Trigonal Cd2HgSe2Te from first principles

The starting structure is that of CdSe (F-43m), with 1/3 of the Cd replaced by Hg and 1/3 of the Se replaced by Te in one ordered arrangement.

How was it computed?
We optimised the atoms and lattice with plane-wave r2SCAN in our DFT code, keeping the symmetry. We then ran the hybrid HSE06 (VASP) on the result. For comparison we relaxed it with PBEsol (our DFT code).

Computing times, on virtual CPUs of a shared AMD EPYC server
Method | k-points | One run
r2SCAN (our DFT code) | 7×7×3 | 50 s on 1 CPU
r2SCAN (VASP) | 7×7×3 | not given
PBEsol (our DFT code) | 7×7×3 | 30 s on 1 CPU
r2SCAN+D3(BJ) (our DFT code) | 7×7×3 | 25 s on 1 CPU
OFR2 (VASP) | 7×7×3 | not given
HSE06 (VASP) | 4×4×2 | not given
One run is the wall time to compute the 6-atom cell from scratch, at fixed geometry with those k-points, plus any analysis of its bands, orbitals and charges, which differs between methods.

Spin-orbit coupling is left out of the properties listed below, though the crystal holds Hg and Te.

What does the calculation predict?
Property | Method and value
Band gap (eV) | r2SCAN gives 0.03, HSE06 gives 0.43, PBEsol gives 0.00
Formation energy (eV/atom) | r2SCAN gives −0.542, PBEsol gives −0.398
Volume per atom (Å³) | r2SCAN gives 31.03, PBEsol gives 30.23
Bulk modulus (GPa) | PBEsol gives 48
Shear modulus (GPa) | PBEsol gives 14
Debye temperature from elasticity (K) | PBEsol gives 159

The r2SCAN gap is so narrow that the bands may be crossed or inverted. The force field Stillinger-Weber disagrees on the Debye temperature from elasticity, giving 199 K.

What is known of its stability?
At 0 K, PBEsol finds no imaginary vibration at the zone centre, though the machine-learned potential PET-OMAD-S finds a vibration that is very soft or unstable.

Where are the atoms?
{"space_group": "P3m1 (No. 156)", "abc_angstrom": [4.447, 4.447, 10.871], "angles": [90, 90, 120], "sites": [["Se", "1c", 0.6667, 0.3333, 0.9113], ["Se", "1b", 0.3333, 0.6667, 0.5932], ["Cd", "1a", 0, 0, 0.9855], ["Cd", "1c", 0.6667, 0.3333, 0.6657], ["Te", "1a", 0, 0, 0.2468], ["Hg", "1b", 0.3333, 0.6667, 0.3475]]}